Relaxed structures: Ta4C5

In Ta4C5, a fraction x of the Ta atoms was replaced by Nb. Every composition used one cell of 9 atoms with 4 of these sites, and the atoms and the lattice relaxed.

Ta2Nb2C5 (Cm), relaxed in PBEsol (VASP):
{"group": "Cm", "cell": {"a": 9.88, "b": 4.366, "c": 6.987, "beta": 134.99}, "sites": [["C", "2a", 0.0007, 0, 0.0009], ["C", "2a", 0.1027, 0.5, 0.7985], ["C", "2a", 0.1962, 0, 0.5931], ["C", "2a", 0.305, 0.5, 0.4092], ["C", "2a", 0.3954, 0, 0.1998], ["Nb", "2a", 0.2054, 0.5, 0.5998], ["Nb", "2a", 0.3945, 0.5, 0.1882], ["Ta", "2a", 0.1055, 0, 0.8103], ["Ta", "2a", 0.2946, 0, 0.4002]]}

TaNb3C5 (Cm), relaxed in PBEsol (VASP):
{"group": "Cm", "cell": {"a": 9.877, "b": 4.368, "c": 6.983, "beta": 134.94}, "sites": [["C", "2a", 0.0005, 0, 0.0002], ["C", "2a", 0.1035, 0.5, 0.8], ["C", "2a", 0.1955, 0, 0.5925], ["C", "2a", 0.3052, 0.5, 0.4097], ["C", "2a", 0.3962, 0, 0.1991], ["Nb", "2a", 0.2046, 0.5, 0.5988], ["Nb", "2a", 0.2946, 0, 0.4004], ["Nb", "2a", 0.3947, 0.5, 0.1888], ["Ta", "2a", 0.1053, 0, 0.8104]]}
